Orthorhombic Eu2Si5N8 from first principles

The starting structure is Crystallography Open Database 2006835.

Method
VASP relaxed the atoms and the lattice in PBE+U, with PBE PAW potentials (N, Si, Eu), a 520 eV cutoff, Gaussian smearing of 0.05 eV, U = 6 eV on Eu f and 4×3×3 k-points along the computed cell's own vectors. The spins are collinear and spin–orbit coupling is left out, so no moment has an orbital part. An atom's moment is the part within a sphere round it, so the atoms' moments needn't add up to the cell's. In a test, a search of spin orders like the one below ended with antiparallel spins for three in four known antiferromagnets, and with parallel ones for seven in eight ferromagnets.

Computing times, on virtual CPUs of a shared Intel Xeon server
Method | k-points | Work | Runs | Total CPU time
PBE+U (VASP) | 4×3×3 | 1 cell of 30 atoms, relaxed | 4 | 3.4 h
A total includes any relaxation, mostly from another method's geometry, and further runs for band edges, spin states, other properties or references, whose cells and meshes can differ.

The PBE+U formation energy is against the pure elements, each relaxed by the same method. It includes the fitted corrections of Wang et al. (2021) that the Materials Project uses: −0.361 eV for each N. In a test on known compounds, such values lay typically 0.05 eV per atom from measured enthalpies, and over 0.18 in one case of ten. It doesn't show whether the crystal is stable against other compounds.

Structure
The crystal is orthorhombic (Pmn21). Its 30-atom cell in extended XYZ format, in Å:
30
Lattice="5.7444 0 0 0 6.8774 0 0 0 9.3951" pbc="T T T"
N 0 5.57 0.845
N 2.872 1.307 5.543
N 2.872 1.196 8.523
N 0 5.681 3.826
N 4.319 0.594 2.252
N 4.298 6.284 6.95
N 1.426 0.594 2.252
N 1.447 6.284 6.95
N 4.305 3.053 0.746
N 4.311 3.825 5.444
N 1.439 3.053 0.746
N 1.433 3.825 5.444
N 0 2.844 3.209
N 2.872 4.034 7.907
N 2.872 2.917 3.195
N 0 3.96 7.893
Si 0 3.987 0.274
Si 2.872 2.89 4.971
Si 0 6.499 2.31
Si 2.872 0.378 7.007
Si 2.872 2.767 9.118
Si 0 4.11 4.421
Si 4.299 2.288 2.36
Si 4.318 4.59 7.058
Si 1.446 2.288 2.36
Si 1.427 4.59 7.058
Eu 0 0.775 8.791
Eu 2.872 6.103 4.094
Eu 0 0.85 5.351
Eu 2.872 6.027 0.654

Spin moments in μB, in the same order of atoms:
PBE+U: −0.02 −0.02 −0.02 −0.02 −0.02 −0.02 −0.02 −0.02 0.00 0.00 0.00 0.00 −0.01 −0.01 0.00 0.00 0.00 0.00 0.00 0.00 0.00 0.00 0.00 0.00 0.00 0.00 6.74 6.74 6.74 6.74

Results
Property | Method and value
Net spin moment of the 30-atom cell | PBE+U gives 28.00 μB
Formation energy | PBE+U gives −1.378 eV/atom
Volume | PBE+U gives 12.37 Å³ per atom

In PBE+U the state given has parallel spins, and a gap at the computed k-points. Its spins started with sizes of 7 μB on Eu. The crystal was first relaxed from a start with parallel spins, and two other patterns of signs were then tried at that geometry. The first state is the one given. The nearest other had antiparallel spins that cancel, and lay 4 meV per atom of Eu above it. So small a difference leaves the true order open. The relaxation kept the symmetry of the atoms and their starting spins. Any distortions of under 0.02 Å were then averaged out.

Experiment
The measured lattice constant a is 5.7094 Å at 293 K (Huppertz and Schnick, 1997; one of 2 reports), while PBE+U gives 5.744 Å. The measured lattice constant b is 6.8194 Å (Höppe, 2003; one of 2 reports), while PBE+U gives 6.877 Å. The measured lattice constant c is 9.3291 Å at 293 K (Huppertz and Schnick, 1997; one of 2 reports), while PBE+U gives 9.395 Å. The measured ordered moment of Eu is 7 μB at 4 K (Höppe et al., 2002; it includes the orbital moment).